Relaxed structures: SrGd2Al2O7

One point defect at a time was put into SrGd2Al2O7: O vacancy (site 1 of 3); Sr vacancy; Gd vacancy. The perfect cell has 48 atoms. Its lattice was held, and the atoms relaxed.

A neutral O vacancy (site 1 of 3) in SrGd2Al2O7 (I4/mmm), 48-atom cell, spin-polarized, relaxed in PBEsol:
{"group": "C2/m", "cell": {"a": 10.472, "b": 10.472, "c": 10.135, "beta": 104.97}, "sites": [["Al", "4i", 0.0475, 0, 0.1901], ["Al", "4i", 0.0519, 0.5, 0.2075], ["Al", "8j", 0.2024, 0.25, 0.8094], ["Gd", "4i", 0.1569, 0, 0.6367], ["Gd", "4i", 0.1615, 0.5, 0.6365], ["Gd", "8j", 0.0911, 0.2477, 0.3644], ["O", "2a", 0, 0, 0], ["O", "4e", 0.25, 0.25, 0], ["O", "4i", 0.1014, 0, 0.4066], ["O", "4i", 0.1018, 0.5, 0.4058], ["O", "8j", 0.0729, 0.3757, 0.7936], ["O", "8j", 0.073, 0.125, 0.7923], ["O", "8j", 0.1487, 0.2496, 0.5945], ["O", "8j", 0.1758, 0.3756, 0.2058], ["O", "8j", 0.177, 0.1249, 0.2081], ["Sr", "4g", 0, 0.2494, 0], ["Sr", "4i", 0.2494, 0, 0]]}

A neutral O vacancy (site 1 of 3) in SrGd2Al2O7 (I4/mmm), 48-atom cell, spin-polarized, relaxed in r2SCAN:
{"group": "C2/m", "cell": {"a": 10.485, "b": 10.485, "c": 10.205, "beta": 104.88}, "sites": [["Al", "4i", 0.0471, 0.5, 0.1885], ["Al", "4i", 0.0473, 0, 0.1893], ["Al", "8j", 0.2028, 0.25, 0.8111], ["Gd", "4i", 0.1592, 0.5, 0.6371], ["Gd", "4i", 0.1594, 0, 0.6372], ["Gd", "8j", 0.0907, 0.2501, 0.3628], ["O", "2a", 0, 0, 0], ["O", "4e", 0.25, 0.25, 0], ["O", "4i", 0.1016, 0.5, 0.4067], ["O", "4i", 0.1019, 0, 0.4072], ["O", "8j", 0.073, 0.125, 0.7919], ["O", "8j", 0.0732, 0.375, 0.7926], ["O", "8j", 0.1482, 0.2501, 0.5929], ["O", "8j", 0.1769, 0.375, 0.2074], ["O", "8j", 0.1771, 0.125, 0.208], ["Sr", "4g", 0, 0.2496, 0], ["Sr", "4i", 0.2496, 0, 0]]}

A neutral Sr vacancy in SrGd2Al2O7 (I4/mmm), 48-atom cell, spin-polarized, relaxed in PBEsol:
{"group": "C2/m", "cell": {"a": 10.472, "b": 10.472, "c": 10.135, "beta": 104.97}, "sites": [["Al", "4i", 0.2004, 0, 0.8136], ["Al", "4i", 0.2059, 0.5, 0.8124], ["Al", "8j", 0.0469, 0.2472, 0.1876], ["Gd", "4i", 0.0892, 0, 0.3577], ["Gd", "4i", 0.0907, 0.5, 0.362], ["Gd", "8j", 0.1588, 0.2497, 0.6356], ["O", "4g", 0, 0.2567, 0], ["O", "4i", 0.1457, 0.5, 0.5917], ["O", "4i", 0.149, 0, 0.589], ["O", "4i", 0.2433, 0.5, 0.9996], ["O", "8j", 0.0727, 0.3751, 0.7914], ["O", "8j", 0.0739, 0.127, 0.7868], ["O", "8j", 0.1015, 0.2521, 0.4068], ["O", "8j", 0.1774, 0.3752, 0.2086], ["O", "8j", 0.1806, 0.1272, 0.2135], ["Sr", "2b", 0, 0.5, 0], ["Sr", "4e", 0.25, 0.25, 0]]}

A neutral Sr vacancy in SrGd2Al2O7 (I4/mmm), 48-atom cell, spin-polarized, relaxed in r2SCAN:
{"group": "C2/m", "cell": {"a": 10.485, "b": 10.485, "c": 10.205, "beta": 104.88}, "sites": [["Al", "4i", 0.2006, 0, 0.8156], ["Al", "4i", 0.2066, 0.5, 0.814], ["Al", "8j", 0.0466, 0.2469, 0.1862], ["Gd", "4i", 0.0891, 0, 0.3573], ["Gd", "4i", 0.0906, 0.5, 0.3613], ["Gd", "8j", 0.1589, 0.2497, 0.636], ["O", "4g", 0, 0.2555, 0], ["O", "4i", 0.1457, 0.5, 0.5921], ["O", "4i", 0.1492, 0, 0.5893], ["O", "4i", 0.2443, 0.5, 0.9995], ["O", "8j", 0.0732, 0.375, 0.7931], ["O", "8j", 0.0742, 0.1268, 0.7882], ["O", "8j", 0.1014, 0.2521, 0.4064], ["O", "8j", 0.177, 0.3752, 0.2068], ["O", "8j", 0.1801, 0.1271, 0.2121], ["Sr", "2b", 0, 0.5, 0], ["Sr", "4e", 0.25, 0.25, 0]]}

A neutral Gd vacancy in SrGd2Al2O7 (I4/mmm), 48-atom cell, spin-polarized, relaxed in PBEsol:
47
Lattice="0 -7.4051 0 7.4051 0 0 1.8513 -1.8513 9.7914" pbc="T T T"
Sr 3.704 -7.406 0.03
Sr 7.399 -7.393 0.002
O 5.538 -5.49 0.005
Sr 3.69 -3.697 0.002
O 5.622 -1.919 0
O 1.787 -1.836 0.005
Sr 7.422 -3.72 0.147
O 5.542 -7.406 1.923
Al 1.832 -5.534 1.949
Al 5.57 -5.527 1.945
Al 1.825 -1.868 1.945
Al 5.578 -1.875 1.932
O 3.703 -1.84 1.923
O 1.852 -7.406 2.014
O 3.704 -5.555 2.014
O 7.404 -5.623 1.987
O 1.921 -3.702 1.987
O 5.474 -3.702 2.066
O 7.405 -1.771 2.066
Gd 3.7 -7.403 3.6
Gd 7.361 -7.374 3.55
Gd 3.672 -3.659 3.55
O 5.482 -5.804 3.968
O 1.978 -5.681 3.971
O 2.102 -1.779 3.968
O 5.36 -1.658 3.96
O 7.48 -7.532 5.792
O 3.616 -7.319 5.847
O 3.829 -3.777 5.792
O 7.266 -3.564 5.963
Gd 1.884 -5.586 6.207
Gd 5.546 -5.485 6.187
Gd 5.614 -1.912 6.181
Gd 1.782 -1.843 6.187
O 5.558 -7.4 7.676
O 7.406 -5.565 7.671
O 1.862 -3.704 7.671
O 3.698 -1.855 7.676
O 1.846 -7.407 7.766
O 3.704 -5.549 7.766
Al 3.708 -7.41 7.89
Al 7.399 -7.393 7.929
Al 3.691 -3.697 7.929
O 5.541 -3.703 7.863
Al 7.415 -3.713 7.919
O 7.405 -1.839 7.863
O 3.719 -7.422 9.778

A neutral Gd vacancy in SrGd2Al2O7 (I4/mmm), 48-atom cell, spin-polarized, relaxed in r2SCAN:
47
Lattice="0 -7.4143 0 7.4143 0 0 1.8536 -1.8536 9.8628" pbc="T T T"
Sr 3.704 -7.412 0.028
O 5.563 -5.517 0.006
O 1.81 -1.856 0.006
O 5.607 -1.9 0.002
Sr 7.426 -3.719 0.134
Al 1.835 -5.543 1.946
Al 5.582 -1.875 1.938
O 1.85 -7.415 2.002
O 5.561 -7.414 1.951
O 3.708 -5.557 2.002
O 7.416 -5.622 2.012
Al 5.58 -5.538 1.953
O 1.915 -3.709 2.012
Al 1.831 -1.873 1.953
O 3.707 -1.854 1.951
O 5.498 -3.708 2.051
O 7.415 -1.791 2.051
Gd 3.704 -7.411 3.621
Gd 7.393 -7.398 3.579
Gd 3.69 -3.685 3.579
O 5.457 -5.763 3.981
O 1.99 -5.697 3.994
O 2.055 -1.75 3.981
O 5.387 -1.68 3.976
O 7.453 -7.497 5.839
O 3.79 -3.746 5.839
O 3.661 -7.368 5.892
O 7.311 -3.603 6.022
Gd 5.567 -5.507 6.234
Gd 1.8 -1.86 6.234
Gd 5.604 -1.897 6.233
Gd 1.868 -5.575 6.256
O 1.849 -7.417 7.805
O 5.566 -7.41 7.769
O 3.71 -5.556 7.805
O 7.416 -5.572 7.772
O 1.865 -3.708 7.772
O 3.703 -1.859 7.769
O 5.547 -3.707 7.903
O 7.415 -1.84 7.903
Al 3.709 -7.416 7.957
Al 7.413 -7.404 8.001
Al 3.697 -3.706 8.001
Al 7.422 -3.715 7.986
O 3.707 -7.414 9.847
Sr 1.855 -9.258 9.855
Sr 5.55 -5.562 9.855
